Relaxed structures: S

In pure S, a fraction x of the S atoms was replaced by Te. Every composition used one cell of 6 atoms, and the atoms and the lattice relaxed.

S (P3221), relaxed in optB88-vdW (VASP):
{"group": "P3_221", "cell": {"a": 4.34, "c": 4.457}, "sites": [["S", "3b", 0, 0.1975, "5/6"]]}

S (started in P3221), relaxed in vdW-DF3-opt1 (Quantum ESPRESSO):
{"group": "C2", "cell": {"a": 7.315, "b": 4.224, "c": 4.448, "beta": 90.03}, "sites": [["S", "2b", 0, 0.1927, 0.5], ["S", "4c", 0.1013, 0.8887, 0.8334]]}

S (P3221), relaxed in r2SCAN+D3(BJ)-ATM+SOC (our DFT code):
{"group": "P3_221", "cell": {"a": 4.464, "c": 4.396}, "sites": [["S", "3b", 0, 0.1889, "5/6"]]}

S (started in P3221), relaxed in HSE06+D3(BJ) (VASP):
{"group": "C2", "cell": {"a": 7.619, "b": 4.398, "c": 4.326, "beta": 90.01}, "sites": [["S", "2b", 0, 0.8199, 0.5], ["S", "4c", 0.0951, 0.1051, 0.1667]]}

TeS2 (C2), relaxed in rVV10 (our DFT code):
{"group": "C2", "cell": {"a": 7.721, "b": 4.146, "c": 5.036, "beta": 90.59}, "sites": [["S", "4c", 0.1004, 0.1398, 0.1458], ["Te", "2b", 0, 0.7505, 0.5]]}

TeS2 (C2), relaxed in r2SCAN+D3(BJ)-ATM+SOC (our DFT code):
{"group": "C2", "cell": {"a": 7.943, "b": 4.23, "c": 4.912, "beta": 90.35}, "sites": [["S", "4c", 0.0957, 0.8671, 0.8569], ["Te", "2b", 0, 0.2357, 0.5]]}

TeS2 (C2), relaxed in HSE06+D3(BJ) (VASP):
{"group": "C2", "cell": {"a": 7.605, "b": 4.113, "c": 4.837, "beta": 90.21}, "sites": [["S", "4c", 0.0991, 0.8639, 0.8562], ["Te", "2b", 0, 0.2421, 0.5]]}

TeS2 (C2), relaxed in LDA (CP2K):
{"group": "C2", "cell": {"a": 7.075, "b": 3.928, "c": 5.015, "beta": 90.22}, "sites": [["S", "4c", 0.1075, 0.1519, 0.1442], ["Te", "2b", 0, 0.7262, 0.5]]}

TeS (C2), relaxed in r2SCAN+D3(BJ) (our DFT code):
{"group": "C2", "cell": {"a": 12.813, "b": 4.45, "c": 7.545, "beta": 125.97}, "sites": [["S", "2b", 0, 0.9397, 0.5], ["S", "4c", 0.1639, 0.1478, 0.0558], ["Te", "2a", 0, 0.4944, 0], ["Te", "4c", 0.1664, 0.6052, 0.5434]]}

TeS (C2), relaxed in rVV10 (our DFT code) (doubtful: it relaxed to a cell whose proportions differ from the given one's by over 8%):
{"group": "C2", "cell": {"a": 13.036, "b": 4.37, "c": 7.51, "beta": 125.13}, "sites": [["S", "2a", 0, 0.0482, 0], ["S", "4c", 0.1618, 0.8588, 0.7783], ["Te", "2b", 0, 0.4971, 0.5], ["Te", "4c", 0.1677, 0.3986, 0.2883]]}

TeS (C2), relaxed in optB88-vdW (VASP):
{"group": "C2", "cell": {"a": 12.969, "b": 4.336, "c": 7.491, "beta": 125.11}, "sites": [["S", "2b", 0, 0.5484, 0.5], ["S", "4c", 0.162, 0.3593, 0.2768], ["Te", "2a", 0, 0.9944, 0], ["Te", "4c", 0.1674, 0.8993, 0.79]]}

TeS (C2), relaxed in vdW-DF3-opt1 (Quantum ESPRESSO) (doubtful: it relaxed to a cell whose proportions differ from the given one's by over 8%):
{"group": "C2", "cell": {"a": 12.886, "b": 4.15, "c": 7.247, "beta": 123.97}, "sites": [["S", "2b", 0, 0.5359, 0.5], ["S", "4c", 0.161, 0.3669, 0.2805], ["Te", "2a", 0, 0.9789, 0], ["Te", "4c", 0.1676, 0.9057, 0.7933]]}

TeS (C2), relaxed in r2SCAN+D3(BJ)-ATM+SOC (our DFT code):
{"group": "C2", "cell": {"a": 12.861, "b": 4.475, "c": 7.624, "beta": 126.34}, "sites": [["S", "2b", 0, 0.9387, 0.5], ["S", "4c", 0.164, 0.1476, 0.0571], ["Te", "2a", 0, 0.4928, 0], ["Te", "4c", 0.1663, 0.6066, 0.5441]]}

TeS (C2), relaxed in HSE06+D3(BJ) (VASP):
{"group": "C2", "cell": {"a": 12.614, "b": 4.271, "c": 7.385, "beta": 125.59}, "sites": [["S", "2b", 0, 0.552, 0.5], ["S", "4c", 0.1633, 0.3569, 0.2753], ["Te", "2a", 0, 0.9983, 0], ["Te", "4c", 0.1664, 0.8979, 0.7886]]}

TeS (C2), relaxed in LDA (CP2K) (doubtful: it relaxed to a cell whose proportions differ from the given one's by over 8%):
{"group": "C2", "cell": {"a": 12.731, "b": 4.102, "c": 7.035, "beta": 123.3}, "sites": [["S", "2b", 0, 0.975, 0.5], ["S", "4c", 0.1603, 0.1299, 0.0302], ["Te", "2a", 0, 0.5192, 0], ["Te", "4c", 0.1688, 0.593, 0.5477]]}

Te5S (P1), relaxed in rVV10 (our DFT code):
6
Lattice="0.0697 -4.4582 -0.0493 3.7751 2.1963 5.9139 -4.0205 2.3156 5.7138" pbc="T T T"
Te -0.041 -3.266 2.847
Te 0.977 -0.681 4.827
S -3.112 1.799 4.766
Te 2.802 1.534 6.708
Te -1.139 -0.635 6.802
Te -0.011 1.142 8.782

Te5S (P1), relaxed in r2SCAN+D3(BJ)-ATM+SOC (our DFT code):
6
Lattice="0.0956 -4.4677 -0.0608 3.8435 2.1967 5.8126 -4.0733 2.3592 5.5871" pbc="T T T"
Te -0.002 -3.311 2.762
Te 1.002 -0.642 4.712
S -3.229 1.843 4.675
Te -1.046 -0.584 6.646
Te 2.867 1.574 6.599
Te 0.011 1.117 8.619

Te5S (P1), relaxed in HSE06+D3(BJ) (VASP):
6
Lattice="0.0608 -4.2715 -0.0446 3.6238 2.1049 5.7517 -3.8528 2.2086 5.5563" pbc="T T T"
Te -0.053 -3.134 2.776
S -2.994 1.708 4.637
Te 0.946 -0.653 4.692
Te 2.683 1.472 6.53
Te -1.082 -0.608 6.606
Te 0 1.084 8.546

Te5S (P1), relaxed in LDA (CP2K):
6
Lattice="0.0427 -4.2587 -0.0344 3.572 2.0987 5.8257 -3.8071 2.1722 5.6448" pbc="T T T"
Te -0.075 -3.055 2.854
S -2.868 1.648 4.688
Te 0.961 -0.69 4.783
Te 2.609 1.419 6.615
Te -1.185 -0.676 6.719
Te -0.017 1.136 8.648

Te (C2), relaxed in optB88-vdW (VASP):
{"group": "C2", "cell": {"a": 7.748, "b": 4.473, "c": 6.003, "beta": 90.01}, "sites": [["Te", "2b", 0, 0.7357, 0.5], ["Te", "4c", 0.1372, 0.1472, 0.1668]]}

Te (C2), relaxed in r2SCAN+D3(BJ)-ATM+SOC (our DFT code):
{"group": "C2", "cell": {"a": 7.796, "b": 4.503, "c": 5.953, "beta": 90.01}, "sites": [["Te", "2b", 0, 0.2517, 0.5], ["Te", "4c", 0.1309, 0.8591, 0.8333]]}

Te (C2), relaxed in HSE06+D3(BJ) (VASP):
{"group": "C2", "cell": {"a": 7.443, "b": 4.294, "c": 5.89, "beta": 90.03}, "sites": [["Te", "2b", 0, 0.7373, 0.5], ["Te", "4c", 0.1364, 0.1463, 0.1667]]}
